Relaxed structures: GeS2

A uniaxial stress strained GeS2 along [010]. Positive strain is tensile. The atoms and the rest of the lattice relaxed, so that the only stress is the imposed one.

GeS2 (Fdd2), relaxed in HSE12s:
{"group": "Fdd2", "cell": {"a": 10.937, "b": 22.731, "c": 8.277}, "sites": [["Ge", "8a", 0, 0, 0.0159], ["Ge", "16b", 0.1112, 0.1131, 0.2489], ["S", "16b", 0.0441, 0.4281, 0.3438], ["S", "16b", 0.0869, 0.2746, 0.4102], ["S", "16b", 0.0891, 0.3715, 0.7579]]}

GeS2 (Fdd2), -1.6% uniaxial strain along [010], relaxed in PBEsol:
{"group": "Fdd2", "cell": {"a": 11.033, "b": 22.191, "c": 7.983}, "sites": [["Ge", "8a", 0, 0, 0.0105], ["Ge", "16b", 0.1198, 0.1107, 0.2511], ["S", "16b", 0.0356, 0.4249, 0.3316], ["S", "16b", 0.0782, 0.3698, 0.7701], ["S", "16b", 0.0835, 0.2689, 0.4107]]}

GeS2 (Fdd2), -1.6% uniaxial strain along [010], relaxed in r2SCAN (doubtful: it relaxed to a cell whose proportions differ from the given one's by over 8%):
{"group": "Fdd2", "cell": {"a": 11.683, "b": 22.339, "c": 7.316}, "sites": [["Ge", "8a", 0, 0, 0.999], ["Ge", "16b", 0.1211, 0.1123, 0.2575], ["S", "16b", 0.0468, 0.4255, 0.3116], ["S", "16b", 0.0653, 0.3705, 0.7941], ["S", "16b", 0.0916, 0.271, 0.4061]]}

GeS2 (Fdd2), -1.6% uniaxial strain along [010], relaxed in HSE12s:
{"group": "Fdd2", "cell": {"a": 10.969, "b": 22.367, "c": 8.269}, "sites": [["Ge", "8a", 0, 0, 0.0143], ["Ge", "16b", 0.1137, 0.1121, 0.2498], ["S", "16b", 0.0398, 0.4266, 0.3427], ["S", "16b", 0.0854, 0.37, 0.7589], ["S", "16b", 0.0867, 0.2722, 0.4102]]}

GeS2 (Fdd2), -1.6% uniaxial strain along [010], relaxed in HSE06:
{"group": "Fdd2", "cell": {"a": 10.981, "b": 22.427, "c": 8.316}, "sites": [["Ge", "8a", 0, 0, 0.0149], ["Ge", "16b", 0.1136, 0.1121, 0.2495], ["S", "16b", 0.0394, 0.4266, 0.3432], ["S", "16b", 0.086, 0.37, 0.7582], ["S", "16b", 0.0863, 0.2721, 0.4104]]}

GeS2 (Fdd2), -0.8% uniaxial strain along [010], relaxed in PBEsol:
{"group": "Fdd2", "cell": {"a": 11.023, "b": 22.372, "c": 7.976}, "sites": [["Ge", "8a", 0, 0, 0.0113], ["Ge", "16b", 0.1183, 0.1113, 0.2509], ["S", "16b", 0.0382, 0.4258, 0.3318], ["S", "16b", 0.0803, 0.3709, 0.77], ["S", "16b", 0.0835, 0.2702, 0.4106]]}

GeS2 (Fdd2), -0.8% uniaxial strain along [010], relaxed in r2SCAN:
{"group": "Fdd2", "cell": {"a": 11.218, "b": 22.52, "c": 7.908}, "sites": [["Ge", "8a", 0, 0, 0.0091], ["Ge", "16b", 0.1172, 0.1122, 0.2521], ["S", "16b", 0.0418, 0.4263, 0.3312], ["S", "16b", 0.0778, 0.3704, 0.772], ["S", "16b", 0.0875, 0.2719, 0.409]]}

GeS2 (Fdd2), -0.8% uniaxial strain along [010], relaxed in HSE12s:
{"group": "Fdd2", "cell": {"a": 10.965, "b": 22.548, "c": 8.26}, "sites": [["Ge", "8a", 0, 0, 0.015], ["Ge", "16b", 0.1126, 0.1126, 0.2494], ["S", "16b", 0.0421, 0.4273, 0.3429], ["S", "16b", 0.0869, 0.2734, 0.4102], ["S", "16b", 0.087, 0.3708, 0.7588]]}

GeS2 (Fdd2), -0.8% uniaxial strain along [010], relaxed in HSE06:
{"group": "Fdd2", "cell": {"a": 10.976, "b": 22.609, "c": 8.307}, "sites": [["Ge", "8a", 0, 0, 0.0156], ["Ge", "16b", 0.1124, 0.1126, 0.2491], ["S", "16b", 0.0417, 0.4274, 0.3434], ["S", "16b", 0.0865, 0.2734, 0.4104], ["S", "16b", 0.0877, 0.3708, 0.7582]]}

GeS2 (Fdd2), +0.8% uniaxial strain along [010], relaxed in PBEsol:
{"group": "Fdd2", "cell": {"a": 10.99, "b": 22.733, "c": 7.971}, "sites": [["Ge", "8a", 0, 0, 0.013], ["Ge", "16b", 0.1164, 0.1123, 0.25], ["S", "16b", 0.0421, 0.4273, 0.3326], ["S", "16b", 0.0833, 0.2726, 0.4105], ["S", "16b", 0.0835, 0.3726, 0.7693]]}

GeS2 (Fdd2), +0.8% uniaxial strain along [010], relaxed in r2SCAN:
{"group": "Fdd2", "cell": {"a": 11.21, "b": 22.883, "c": 7.876}, "sites": [["Ge", "8a", 0, 0, 0.0102], ["Ge", "16b", 0.1157, 0.113, 0.2515], ["S", "16b", 0.0454, 0.4276, 0.3314], ["S", "16b", 0.0799, 0.3717, 0.7723], ["S", "16b", 0.0876, 0.274, 0.4085]]}

GeS2 (Fdd2), +0.8% uniaxial strain along [010], relaxed in HSE12s:
{"group": "Fdd2", "cell": {"a": 10.919, "b": 22.912, "c": 8.287}, "sites": [["Ge", "8a", 0, 0, 0.0168], ["Ge", "16b", 0.1102, 0.1135, 0.2484], ["S", "16b", 0.0457, 0.4287, 0.3446], ["S", "16b", 0.0871, 0.2756, 0.4102], ["S", "16b", 0.0908, 0.3721, 0.7572]]}

GeS2 (Fdd2), +0.8% uniaxial strain along [010], relaxed in HSE06:
{"group": "Fdd2", "cell": {"a": 10.923, "b": 22.974, "c": 8.341}, "sites": [["Ge", "8a", 0, 0, 0.0175], ["Ge", "16b", 0.1099, 0.1135, 0.2481], ["S", "16b", 0.0454, 0.4288, 0.3453], ["S", "16b", 0.0865, 0.2756, 0.4104], ["S", "16b", 0.0918, 0.3722, 0.7563]]}

GeS2 (Fdd2), +1.6% uniaxial strain along [010], relaxed in PBEsol:
{"group": "Fdd2", "cell": {"a": 10.97, "b": 22.913, "c": 7.977}, "sites": [["Ge", "8a", 0, 0, 0.0139], ["Ge", "16b", 0.1148, 0.1128, 0.2497], ["S", "16b", 0.0448, 0.4281, 0.3332], ["S", "16b", 0.0834, 0.2739, 0.4102], ["S", "16b", 0.0858, 0.3736, 0.7687]]}

GeS2 (Fdd2), +1.6% uniaxial strain along [010], relaxed in r2SCAN:
{"group": "Fdd2", "cell": {"a": 11.159, "b": 23.065, "c": 7.924}, "sites": [["Ge", "8a", 0, 0, 0.0115], ["Ge", "16b", 0.1143, 0.1134, 0.2507], ["S", "16b", 0.0468, 0.4282, 0.3333], ["S", "16b", 0.0825, 0.3723, 0.7703], ["S", "16b", 0.0875, 0.2751, 0.4087]]}

GeS2 (Fdd2), +1.6% uniaxial strain along [010], relaxed in HSE12s:
{"group": "Fdd2", "cell": {"a": 10.883, "b": 23.094, "c": 8.317}, "sites": [["Ge", "8a", 0, 0, 0.0179], ["Ge", "16b", 0.1087, 0.114, 0.2479], ["S", "16b", 0.0476, 0.4295, 0.3459], ["S", "16b", 0.087, 0.2768, 0.4102], ["S", "16b", 0.0932, 0.3727, 0.7559]]}

GeS2 (Fdd2), +1.6% uniaxial strain along [010], relaxed in HSE06:
{"group": "Fdd2", "cell": {"a": 10.896, "b": 23.156, "c": 8.36}, "sites": [["Ge", "8a", 0, 0, 0.0184], ["Ge", "16b", 0.1087, 0.114, 0.2476], ["S", "16b", 0.0472, 0.4295, 0.3463], ["S", "16b", 0.0866, 0.2768, 0.4104], ["S", "16b", 0.0938, 0.3728, 0.7553]]}

GeS2 (Fdd2), +1.6% uniaxial strain along [010], other dimensions held, relaxed in PBEsol:
{"group": "Fdd2", "cell": {"a": 11.003, "b": 22.913, "c": 7.976}, "sites": [["Ge", "8a", 0, 0, 0.0139], ["Ge", "16b", 0.1147, 0.1129, 0.2497], ["S", "16b", 0.0449, 0.4281, 0.3332], ["S", "16b", 0.0839, 0.274, 0.4102], ["S", "16b", 0.0855, 0.3735, 0.7687]]}

GeS2 (Fdd2), +1.6% uniaxial strain along [010], other dimensions held, relaxed in r2SCAN:
{"group": "Fdd2", "cell": {"a": 11.218, "b": 23.065, "c": 7.894}, "sites": [["Ge", "8a", 0, 0, 0.0111], ["Ge", "16b", 0.1146, 0.1135, 0.251], ["S", "16b", 0.0471, 0.4282, 0.3325], ["S", "16b", 0.0812, 0.3722, 0.7714], ["S", "16b", 0.0881, 0.2751, 0.4084]]}

GeS2 (Fdd2), +1.6% uniaxial strain along [010], other dimensions held, relaxed in HSE12s:
{"group": "Fdd2", "cell": {"a": 10.938, "b": 23.094, "c": 8.279}, "sites": [["Ge", "8a", 0, 0, 0.0174], ["Ge", "16b", 0.1091, 0.114, 0.2481], ["S", "16b", 0.048, 0.4295, 0.3449], ["S", "16b", 0.0876, 0.2768, 0.41], ["S", "16b", 0.0919, 0.3727, 0.7571]]}

GeS2 (Fdd2), +1.6% uniaxial strain along [010], other dimensions held, relaxed in HSE06:
{"group": "Fdd2", "cell": {"a": 10.95, "b": 23.156, "c": 8.324}, "sites": [["Ge", "8a", 0, 0, 0.018], ["Ge", "16b", 0.1089, 0.1141, 0.2478], ["S", "16b", 0.0476, 0.4295, 0.3454], ["S", "16b", 0.0872, 0.2768, 0.4101], ["S", "16b", 0.0925, 0.3727, 0.7565]]}
